LaFe3B4O12 (C2)

The starting structure is Materials Project mp-22252.

VASP relaxed the atoms and the lattice in PBE+U, with PBE PAW potentials (B, O, Fe_pv, La), a 520 eV cutoff, Gaussian smearing of 0.05 eV, U = 5.3 eV on Fe d and 4×4×4 k-points along the computed cell's own vectors. r2SCAN was run once at that geometry, with no U, from the same starting spins. The spins are collinear and spin–orbit coupling is left out, so no moment has an orbital part. An atom's moment is the part within a sphere round it, so the atoms' moments needn't add up to the cell's. In a test, such moments on V to Ni lay typically 0.2 to 0.4 μB from measured ordered moments. In a test, a search of spin orders like the one below ended with antiparallel spins for three in four known antiferromagnets, and with parallel ones for seven in eight ferromagnets.

Computing times, on virtual CPUs of a shared Intel Xeon server
Method | k-points | Work | Runs | Total CPU time
PBE+U (VASP) | 4×4×4 | 1 cell of 20 atoms, relaxed | 5 | 47 min
r2SCAN (VASP) | 4×4×4 | 1 cell of 20 atoms, fixed geometry | 1 | 36 min
A total includes any relaxation, mostly from another method's geometry, and further runs for band edges, spin states, other properties or references, whose cells and meshes can differ.

The relaxed crystal lies within 0.1 Å of the higher symmetry R32. In a test of crystals so near a higher symmetry, about one in twenty had stopped over 1 meV per atom short of its minimum. The PBE+U formation energy is against the pure elements, each relaxed by the same method but with no U on Fe. It includes the fitted corrections of Wang et al. (2021) that the Materials Project uses: −0.687 eV for each O and −2.256 eV for each Fe. In a test on known compounds, such values lay typically 0.05 eV per atom from measured enthalpies, and over 0.18 in one case of ten. It doesn't show whether the crystal is stable against other compounds.

Net spin moment of the 20-atom cell: PBE+U gives 5.00 μB, r2SCAN gives 5.00 μB
Formation energy: PBE+U gives −2.594 eV/atom
Volume: PBE+U gives 10.56 Å³ per atom

In PBE+U the state given has antiparallel spins that don't cancel, and a gap at the computed k-points. Its spins started with sizes of 5 μB on Fe. The crystal was first relaxed from a start with parallel spins, and one other pattern of signs was then tried at that geometry. That lay 14 meV per atom of Fe below the first state, so it was relaxed in its turn and is the one given. The first had parallel spins, with a net moment of 15.00 μB for this cell. An order that wasn't tried may lie lower. The relaxation kept the symmetry of the atoms and their starting spins. Any distortions of under 0.02 Å were then averaged out. The crystal started in the space group R32 and ended in C2. That change may belong to this one state at 0 K, and need not be seen in a sample.

The crystal is monoclinic, C2 (No. 5), with a = 7.621 Å, b = 9.716 Å, c = 6.171 Å, β = 112.4°. These and the sites are of the conventional cell, and the computed one has 20 atoms.

Element | Site | Position | Spin moment in PBE+U (μB) | Spin moment in r2SCAN (μB)
B | 4c | 0.2228, 0.2771, 0.0543 | 0.00 | 0.00
B | 2b | 0, 0.9455, 1/2 | 0.02 | 0.02
B | 2b | 0, 0.5002, 1/2 | 0.01 | 0.01
O | 4c | 0.2049, 0.4178, 0.0279 | −0.08 | −0.10
O | 4c | 0.0922, 0.8791, 0.3766 | 0.09 | 0.11
O | 4c | 0.1743, 0.2032, 0.2136 | 0.08 | 0.11
O | 2b | 0, 0.3569, 1/2 | 0.15 | 0.19
O | 4c | 0.0717, 0.5720, 0.3561 | 0.00 | 0.01
O | 2b | 0, 0.0889, 1/2 | 0.13 | 0.16
O | 4c | 0.2060, 0.7047, 0.0896 | 0.00 | 0.00
Fe | 4c | 0.2244, 0.2245, 0.5514 | 4.36 | 4.20
Fe | 2a | 0, 0.5509, 0 | −4.35 | −4.19
La | 2a | 0, 0.0008, 0 | 0.01 | 0.01